Relaxed structures: YHfCu4

Films of YHfCu4 were cut with (110) or (101) faces. Each has the bulk's composition, and bare surfaces. The in-plane lattice was held at the bulk's, and all atoms relaxed.

The (110) surface of YHfCu4 (P4/mmm), 9.4 Å film, relaxed in r2SCAN:
24
Lattice="8.6065 0 0 0 4.7353 0 0 0 20.0404" pbc="T T F"
Y 0 2.368 6.105
Cu 1.676 0 6.617
Hf 4.303 0 6.583
Cu 6.93 0 6.617
Cu 2.926 2.368 6.576
Cu 5.681 2.368 6.576
Cu 1.584 2.368 8.676
Cu 7.022 2.368 8.676
Y 0 0 8.836
Hf 4.303 2.368 8.824
Cu 2.872 0 8.937
Cu 5.735 0 8.937
Cu 2.872 2.368 11.103
Cu 5.735 2.368 11.103
Hf 4.303 0 11.216
Y 0 2.368 11.205
Cu 1.584 0 11.364
Cu 7.022 0 11.364
Cu 1.676 2.368 13.424
Cu 6.93 2.368 13.424
Cu 2.926 0 13.464
Cu 5.681 0 13.464
Hf 4.303 2.368 13.457
Y 0 0 13.935

The (110) surface of YHfCu4 (P4/mmm), 9.4 Å film, relaxed in PBEsol:
24
Lattice="8.5645 0 0 0 4.6936 0 0 0 20.0404" pbc="T T F"
Y 0 2.347 6.152
Hf 4.282 0 6.628
Cu 2.905 2.347 6.583
Cu 5.66 2.347 6.583
Cu 1.657 0 6.651
Cu 6.907 0 6.651
Cu 1.572 2.347 8.684
Cu 6.992 2.347 8.684
Hf 4.282 2.347 8.827
Y 0 0 8.855
Cu 2.84 0 8.967
Cu 5.725 0 8.967
Cu 2.84 2.347 11.073
Cu 5.725 2.347 11.073
Hf 4.282 0 11.214
Y 0 2.347 11.185
Cu 1.572 0 11.357
Cu 6.992 0 11.357
Cu 1.657 2.347 13.39
Hf 4.282 2.347 13.412
Cu 6.907 2.347 13.39
Cu 2.905 0 13.457
Cu 5.66 0 13.457
Y 0 0 13.888

The (101) surface of YHfCu4 (P4/mmm), 9.3 Å film, relaxed in r2SCAN:
18
Lattice="9.2349 0 0 0 3.3484 0 0 0 21.2565" pbc="T T F"
Cu 5.268 0 6.814
Cu 0.968 1.674 6.863
Y 8.042 0 7.266
Hf 3.456 1.674 7.635
Cu 5.987 1.674 8.464
Cu 1.467 0 8.613
Cu 8.95 1.674 9.523
Cu 4.168 0 9.674
Y 6.823 0 10.628
Hf 2.206 1.674 10.628
Cu 0.243 0 11.583
Cu 4.696 1.674 11.733
Cu 2.945 0 12.644
Cu 7.659 1.674 12.792
Hf 0.956 1.674 13.621
Y 5.604 0 13.99
Cu 8.379 0 14.443
Cu 3.443 1.674 14.393

The (101) surface of YHfCu4 (P4/mmm), 9.3 Å film, relaxed in PBEsol:
18
Lattice="9.185 0 0 0 3.3189 0 0 0 21.2565" pbc="T T F"
Cu 5.237 0 6.832
Cu 0.957 1.659 6.865
Y 7.99 0 7.297
Hf 3.422 1.659 7.67
Cu 5.95 1.659 8.496
Cu 1.43 0 8.626
Cu 8.886 1.659 9.532
Cu 4.161 0 9.688
Y 6.787 0 10.628
Hf 2.194 1.659 10.628
Cu 0.227 0 11.569
Cu 4.687 1.659 11.724
Cu 2.959 0 12.631
Cu 7.623 1.659 12.761
Hf 0.966 1.659 13.586
Y 5.583 0 13.96
Cu 8.336 0 14.425
Cu 3.431 1.659 14.391
